Relaxed structures: SrAgBi

Shear strain was applied to SrAgBi between [11-20] and [0001]. The strain is the decrease of the right angle between them, in hundredths of a radian. Only the atoms relaxed in the strained cells.

SrAgBi (P63/mmc), unstable to distortion according to a learned potential, relaxed in PBE (VASP):
{"group": "P6_3/mmc", "cell": {"a": 4.947, "c": 8.756}, "sites": [["Ag", "2c", "1/3", "2/3", 0.25], ["Bi", "2d", "1/3", "2/3", 0.75], ["Sr", "2a", 0, 0, 0]]}

SrAgBi (P63/mmc), unstable to distortion according to a learned potential, relaxed in LDA (SIESTA):
{"group": "P6_3/mmc", "cell": {"a": 4.832, "c": 8.331}, "sites": [["Ag", "2c", "1/3", "2/3", 0.25], ["Bi", "2d", "1/3", "2/3", 0.75], ["Sr", "2a", 0, 0, 0]]}

SrAgBi (P63/mmc), +1.12% shear strain between [11-20] and [0001], relaxed in PBE (VASP):
{"group": "C2/c", "cell": {"a": 4.947, "b": 8.568, "c": 8.756, "beta": 90.64}, "sites": [["Ag", "4e", 0, 0.3333, 0.75], ["Bi", "4e", 0, 0.3333, 0.25], ["Sr", "4a", 0, 0, 0]]}

SrAgBi (P63/mmc), +1.12% shear strain between [11-20] and [0001], relaxed in LDA (SIESTA):
{"group": "C2/c", "cell": {"a": 4.832, "b": 8.369, "c": 8.331, "beta": 90.64}, "sites": [["Ag", "4e", 0, 0.3333, 0.75], ["Bi", "4e", 0, 0.3333, 0.25], ["Sr", "4a", 0, 0, 0]]}

SrAgBi (P63/mmc), +2.25% shear strain between [11-20] and [0001], relaxed in PBE (VASP):
{"group": "C2/c", "cell": {"a": 4.947, "b": 8.568, "c": 8.757, "beta": 91.29}, "sites": [["Ag", "4e", 0, 0.3334, 0.75], ["Bi", "4e", 0, 0.3332, 0.25], ["Sr", "4a", 0, 0, 0]]}

SrAgBi (P63/mmc), +2.25% shear strain between [11-20] and [0001], relaxed in LDA (SIESTA):
{"group": "C2/c", "cell": {"a": 4.832, "b": 8.369, "c": 8.331, "beta": 91.29}, "sites": [["Ag", "4e", 0, 0.3333, 0.75], ["Bi", "4e", 0, 0.3333, 0.25], ["Sr", "4a", 0, 0, 0]]}

SrAgBi (P63/mmc), +3.38% shear strain between [11-20] and [0001], relaxed in PBE (VASP):
{"group": "C2/c", "cell": {"a": 4.948, "b": 8.568, "c": 8.757, "beta": 91.94}, "sites": [["Ag", "4e", 0, 0.3334, 0.75], ["Bi", "4e", 0, 0.3332, 0.25], ["Sr", "4a", 0, 0, 0]]}

SrAgBi (P63/mmc), +3.38% shear strain between [11-20] and [0001], relaxed in r2SCAN (GPAW):
{"group": "C2/c", "cell": {"a": 4.904, "b": 8.493, "c": 8.732, "beta": 91.94}, "sites": [["Ag", "4e", 0, 0.3333, 0.75], ["Bi", "4e", 0, 0.3332, 0.25], ["Sr", "4a", 0, 0, 0]]}

SrAgBi (P63/mmc), +3.38% shear strain between [11-20] and [0001], relaxed in LDA (SIESTA):
{"group": "C2/c", "cell": {"a": 4.832, "b": 8.369, "c": 8.332, "beta": 91.94}, "sites": [["Ag", "4e", 0, 0.3333, 0.75], ["Bi", "4e", 0, 0.3332, 0.25], ["Sr", "4a", 0, 0, 0]]}
